Relaxed structures: FeCo2Ni

In FeCo2Ni, every Ni atom was replaced by Pd or Pt. Each began in the structure of FeCo2Ni, and the atoms and the lattice relaxed within its symmetry.

FeCo2Ni (C2/m), spin-polarized, unstable to distortion according to a learned potential, relaxed in PBEsol (VASP):
{"group": "C2/m", "cell": {"a": 4.803, "b": 7.997, "c": 2.395, "beta": 111.57}, "sites": [["Co", "4f", 0.25, 0.25, 0.5], ["Fe", "2a", 0, 0, 0], ["Ni", "2b", 0, 0.5, 0]]}

FeCo2Ni (C2/m), spin-polarized, unstable to distortion according to a learned potential, relaxed in SCAN (VASP):
{"group": "C2/m", "cell": {"a": 4.83, "b": 7.98, "c": 2.42, "beta": 109.63}, "sites": [["Co", "4f", 0.25, 0.25, 0.5], ["Fe", "2a", 0, 0, 0], ["Ni", "2b", 0, 0.5, 0]]}

FeCo2Pt (C2/m), spin-polarized, unstable to distortion according to a learned potential, relaxed in PBEsol (VASP):
{"group": "C2/m", "cell": {"a": 5.015, "b": 8.475, "c": 2.554, "beta": 115.56}, "sites": [["Co", "4f", 0.25, 0.25, 0.5], ["Fe", "2a", 0, 0, 0], ["Pt", "2b", 0, 0.5, 0]]}

FeCo2Pt (C2/m), spin-polarized, unstable to distortion according to a learned potential, relaxed in SCAN (VASP):
{"group": "C2/m", "cell": {"a": 5.042, "b": 8.262, "c": 2.586, "beta": 111.33}, "sites": [["Co", "4f", 0.25, 0.25, 0.5], ["Fe", "2a", 0, 0, 0], ["Pt", "2b", 0, 0.5, 0]]}

FeCo2Pt (C2/m), held on the lattice of FeCo2Ni, spin-polarized, relaxed in PBEsol (VASP):
{"group": "C2/m", "cell": {"a": 4.803, "b": 7.997, "c": 2.395, "beta": 111.57}, "sites": [["Co", "4f", 0.25, 0.25, 0.5], ["Fe", "2a", 0, 0, 0], ["Pt", "2b", 0, 0.5, 0]]}
